Relaxed structures: Co3PdTe8

In Co3PdTe8, every Co atom was replaced by Fe or Ni. Each began in the structure of Co3PdTe8, and the atoms and the lattice relaxed within its symmetry.

Co3PdTe8 (C2/m), relaxed in PBEsol (VASP):
{"group": "C2/m", "cell": {"a": 10.543, "b": 7.629, "c": 8.443, "beta": 128.33}, "sites": [["Co", "2a", 0, 0, 0], ["Co", "4f", 0.25, 0.25, 0.5], ["Pd", "2b", 0, 0.5, 0], ["Te", "4i", 0.0453, 0, 0.334], ["Te", "4i", 0.0519, 0.5, 0.3515], ["Te", "8j", 0.212, 0.2377, 0.1744]]}
